Crystal record: Hf3Nb5C5N3 (Amm2)

This crystal was built from Hf3Nb5N8 (Amm2; itself made from NbN by substitution) by replacing 62.5% of the N by C in an ordered pattern.

How was it computed?
We optimised the atoms and lattice with plane-wave r2SCAN in VASP, keeping the symmetry. For comparison we relaxed it with PBE (VASP).

Computing times, on virtual CPUs of a shared server
Method | k-points | One run
r2SCAN (VASP) | 7×6×6 | not given
r2SCAN (GPAW) | 7×6×6 | 12 min on 8 CPUs
PBE (VASP) | 7×6×6 | not given
SCAN (GPAW) | 7×6×6 | 12 min on 8 CPUs
One run is the wall time to compute the 16-atom cell from scratch, at fixed geometry with those k-points, plus any analysis of its bands, orbitals and charges, which differs between methods.

The formation energy's elemental references include diamond-cubic C. The density of states is a broadened average over interpolated bands, and can be 20% or more from the value at the Fermi level itself.

What does the calculation predict?
Property | Method and value
Formation energy (eV/atom) | r2SCAN gives −1.164, PBE gives −1.013
Volume per atom (Å³) | r2SCAN gives 11.43, PBE gives 11.49
Density of states within 0.4 eV of E_F (states/eV per atom) | r2SCAN gives 0.29, PBE gives 0.32

It has no band gap in r2SCAN, and the states at the Fermi level are mainly Nb d.

What is known of its stability?
At 0 K, the machine-learned potential PET-MAD-S 1.6 finds no imaginary vibration in a supercell of 32 atoms.

Where are the atoms?
{"space_group": "Amm2 (No. 38)", "abc_angstrom": [4.493, 6.377, 12.765], "angles": [90, 90, 90], "sites": [["N", "2a", 0, 0, 0.9958], ["N", "2a", 0, 0, 0.7502], ["C", "4e", 0.5, 0.2502, 0.1243], ["N", "2a", 0, 0, 0.499], ["C", "4e", 0.5, 0.2492, 0.3768], ["C", "2a", 0, 0, 0.2523], ["Nb", "2b", 0.5, 0, 0.5011], ["Nb", "2b", 0.5, 0, 0.2486], ["Nb", "4d", 0, 0.2304, 0.1252], ["Nb", "2b", 0.5, 0, 0.0028], ["Hf", "2b", 0.5, 0, 0.7482], ["Hf", "4d", 0, 0.2473, 0.3746]]}